Tetragonal CuMg2GaTe4 from first principles

This crystal was derived from CuZn2GaTe4 (I-42m) by replacing Zn by Mg.

The geometry is from r2SCAN (VASP, 500 eV cutoff) under symmetry constraints. Single-point runs followed with the hybrid HSE06 (VASP). Values from PBEsol (VASP) and the machine-learned potential MACE-MPA-0 follow a separate relaxation.

Computing times, on virtual CPUs of a shared Intel Xeon server
Method | k-points | One run
r2SCAN (VASP) | 9×9×9 | not given
r2SCAN (GPAW) | 9×9×9 | 12 min on 8 CPUs
PBEsol (VASP) | 9×9×9 | not given
TASK (VASP) | 9×9×9 | not given
HSE06 (VASP) | 5×5×5 | not given
MACE-MPA-0 | n/a | under 1 s on 1 CPU
One run is the wall time to compute the 8-atom cell from scratch, at fixed geometry with those k-points, plus any analysis of its bands, orbitals and charges, which differs between methods.

Spin-orbit coupling is left out of the properties listed below, though the crystal holds Te.

The crystal is tetragonal (I-42m). Its primitive cell in POSCAR format:
CuMg2GaTe4
1.0
-3.1126 3.1126 6.2892
3.1126 -3.1126 6.2892
3.1126 3.1126 -6.2892
Cu Mg Ga Te
1 2 1 4
Direct
0 0 0
0.25 0.75 0.5
0.75 0.25 0.5
0.5 0.5 0
0.868 0.3628 0
0.6372 0.6372 0.5052
0.3628 0.868 0
0.132 0.132 0.4948

Mg has 4 Te at 2.78 Å; Ga has 4 Te at 2.66 Å; Cu has 4 Te at 2.62 Å.

Property | r2SCAN | HSE06 | PBEsol | MACE-MPA-0
Band gap (eV) | 1.26 | 1.88 | 0.90 | n/a
Formation energy (eV/atom) | −0.667 | n/a | −0.494 | −0.581
Volume per atom (Å³) | 30.47 | n/a | 29.99 | 31.49
Bulk modulus (GPa) | n/a | n/a | n/a | 41
Harmonic-mean hole mass (m_e) | 0.41 | n/a | 0.26 | n/a

In r2SCAN the gap is nearly direct; the valence edge is mainly Te p and Cu d; the conduction edge is mainly Ga s and Te p.

At 0 K, MACE-MPA-0 finds no imaginary vibration in a supercell of 64 atoms.